Computed properties of CdBeSSe (Pmn21)

This crystal was built from CdZnSSe (Pmn21; itself made from CdSe by substitution) by replacing Zn by Be.

How was it computed?
Structure relaxed by r2SCAN in our DFT code. Also run on that structure: the hybrid HSE06 (our DFT code). Relaxed separately: PBEsol (our DFT code).

Computing times, on virtual CPUs of a shared Intel Xeon server
Method | k-points | One run
r2SCAN (our DFT code) | 6×4×4 | 72 s on 1 CPU
PBEsol (our DFT code) | 6×4×4 | 38 s on 1 CPU
r2SCAN+D3(BJ)-ATM (our DFT code) | 6×4×4 | 76 s on 1 CPU
HSE06 (our DFT code) | 3×2×2 | 73 s on 1 CPU
DD-PBE0 (VASP) | 3×2×2 | not given
One run is the wall time to compute the 8-atom cell from scratch, at fixed geometry with those k-points, plus any analysis of its bands, orbitals and charges, which differs between methods. One run of DD-PBE0 (VASP) leaves out the run for its permittivity.

The formation energy's elemental references include the S8 molecule.

Where are the atoms?
data_CdBeSSe
_symmetry_space_group_name_H-M 'Pmn21'
_symmetry_Int_Tables_number 31
_cell_length_a 3.852
_cell_length_b 6.859
_cell_length_c 6.32
_cell_angle_alpha 90
_cell_angle_beta 90
_cell_angle_gamma 90
loop_
_atom_site_label
_atom_site_fract_x
_atom_site_fract_y
_atom_site_fract_z
S1 0 0.1214 0.5953
Be1 0 0.413 0.5099
Se1 0 0.4506 0.1494
Cd1 0 0.0963 0.9937

Be has 1 S at 2.07 and 3 Se at 2.29 to 2.32 Å; Cd has 3 S at 2.52 and 1 Se at 2.62 Å.

What does the calculation predict?
Property | r2SCAN | HSE06 | PBEsol
Band gap (eV) | 2.48 | 3.00 | 1.94
Formation energy (eV/atom) | −0.869 | n/a | −0.714
Volume per atom (Å³) | 20.87 | n/a | 20.37
Mean static permittivity | 8.9 | n/a | 9.2
Bulk modulus (GPa) | n/a | n/a | 68
Harmonic-mean electron mass (m_e) | 0.239 | n/a | 0.209

In r2SCAN the gap is direct; the valence edge is mainly S p and Se p.

What is known of its stability?
At 0 K, r2SCAN finds no imaginary vibration at the zone centre.